Relaxed structures: HgSe

Hydrostatic pressure was applied to HgSe. The atoms and the lattice relaxed at each pressure.

HgSe (P3221), relaxed in LDA (Quantum ESPRESSO):
{"group": "P3_221", "cell": {"a": 4.178, "c": 9.585}, "sites": [["Hg", "3b", 0, 0.6672, "5/6"], ["Se", "3a", 0, 0.5376, "1/3"]]}

HgSe (P3221), at 0.5 GPa, relaxed in r2SCAN+D3(BJ) (VASP):
{"group": "P3_221", "cell": {"a": 4.284, "c": 9.782}, "sites": [["Hg", "3b", 0, 0.6902, "5/6"], ["Se", "3a", 0, 0.5186, "1/3"]]}

HgSe (P3221), at 0.5 GPa, relaxed in rev-vdW-DF2 (VASP):
{"group": "P3_221", "cell": {"a": 4.286, "c": 9.809}, "sites": [["Hg", "3b", 0, 0.6766, "5/6"], ["Se", "3a", 0, 0.5318, "1/3"]]}

HgSe (P3221), at 0.5 GPa, relaxed in LDA (CP2K):
{"group": "P3_221", "cell": {"a": 4.153, "c": 9.607}, "sites": [["Hg", "3b", 0, 0.6557, "5/6"], ["Se", "3a", 0, 0.5476, "1/3"]]}

HgSe (P3221), at 1 GPa, relaxed in r2SCAN+D3(BJ) (VASP):
{"group": "P3_221", "cell": {"a": 4.255, "c": 9.754}, "sites": [["Hg", "3b", 0, 0.6843, "5/6"], ["Se", "3a", 0, 0.5238, "1/3"]]}

HgSe (P3221), at 1 GPa, relaxed in rev-vdW-DF2 (VASP):
{"group": "P3_221", "cell": {"a": 4.259, "c": 9.786}, "sites": [["Hg", "3b", 0, 0.6735, "5/6"], ["Se", "3a", 0, 0.5364, "1/3"]]}

HgSe (P3221), at 1 GPa, relaxed in LDA (CP2K):
{"group": "P3_221", "cell": {"a": 4.135, "c": 9.593}, "sites": [["Hg", "3b", 0, 0.6557, "5/6"], ["Se", "3a", 0, 0.5508, "1/3"]]}

HgSe (P3221), at 2 GPa, relaxed in r2SCAN+D3(BJ) (VASP):
{"group": "P3_221", "cell": {"a": 4.208, "c": 9.706}, "sites": [["Hg", "3b", 0, 0.6759, "5/6"], ["Se", "3a", 0, 0.5325, "1/3"]]}

HgSe (P3221), at 2 GPa, relaxed in rev-vdW-DF2 (VASP):
{"group": "P3_221", "cell": {"a": 4.213, "c": 9.745}, "sites": [["Hg", "3b", 0, 0.6693, "5/6"], ["Se", "3a", 0, 0.5444, "1/3"]]}

HgSe (P3221), at 2 GPa, relaxed in LDA (Quantum ESPRESSO):
{"group": "P3_221", "cell": {"a": 4.104, "c": 9.522}, "sites": [["Hg", "3b", 0, 0.6635, "5/6"], ["Se", "3a", 0, 0.551, "1/3"]]}
